Computed properties of Pt2RhAl (P4/mmm)

Pt2RhAl was built from Pt2CuAl (P4/mmm) by replacing Cu by Rh.

Method
The DFT code relaxed the cell in r2SCAN, with the DFT code's soft PAW datasets, plane waves to 500 eV, Gaussian smearing of 0.1 eV. A copy was also relaxed with the hybrid HSE06, PBEsol and the machine-learned potential MACE-MPA-0.

Computing times, on virtual CPUs of a shared AMD EPYC server
Method | k-points | One run
r2SCAN | 10×10×11 | 29 s on 1 CPU
PBEsol | 10×10×11 | 21 s on 1 CPU
r2SCAN+rVV10 | 10×10×11 | 43 s on 1 CPU
HSE12 | 8×8×9 | 37 s on 4 CPUs
HSE06 | 8×8×9 | 26 s on 4 CPUs
MACE-MPA-0 | n/a | under 1 s on 1 CPU
PBEsol+DMFT (w2dynamics) | 16×16×16 | not given
One run is the wall time to compute the 4-atom cell from scratch, at fixed geometry with those k-points, plus any analysis of its bands, orbitals and charges, which differs between methods. DMFT's k-points and times are for primitive cells, which can have fewer atoms, and one run covers its bands and all the iterations of its loop.

The Fermi velocity is from interpolated bands, which at times puts it 10 to 20% too low. HSE06 tends to make a metal's bands too wide and its moments too large, so a GGA is often nearer to measurement. The density of states is a broadened average over interpolated bands, and can be 20% or more from the value at the Fermi level itself.

Structure
The crystal is tetragonal (P4/mmm). Its primitive cell in POSCAR format:
Pt2RhAl
1.0
3.832 0 0
0 3.832 0
0 0 3.9085
Al Rh Pt
1 1 2
Direct
0.5 0.5 0
0 0 0
0 0.5 0.5
0.5 0 0.5

Stability
At 0 K, r2SCAN finds no imaginary vibration at the zone centre.

Properties
Property | r2SCAN | HSE06 | PBEsol | MACE-MPA-0
Formation energy (eV/atom) | −0.663 | −0.784 | −0.638 | −0.643
Volume per atom (Å³) | 14.35 | 14.20 | 14.17 | 14.75
Bulk modulus (GPa) | n/a | 251 | 252 | 225
Density of states at E_F (states/eV per atom) | 0.63 | 0.43 | 0.65 | n/a
Shear modulus (GPa) | n/a | 120 | 115 | 94
Debye temperature from elasticity (K) | n/a | 386 | 378 | 344
Highest phonon at Γ (cm⁻¹) | 239 | 247 | 244 | 217
Mean Fermi velocity (10⁵ m/s) | 5.2 | 6.7 | 5.0 | n/a

It has no band gap in r2SCAN, and the states at the Fermi level are mainly Pt d and Rh d. It has none in HSE12 or HSE06 either. Dynamical mean-field theory (PBEsol+DMFT in w2dynamics; U = 4.5 eV and J = 0.67 eV on Rh d) describes the paramagnet at 600 K. Such results depend on U and J. The paramagnet is a Fermi liquid. It has a mass enhancement of 1.1 and no large unscreened d moment.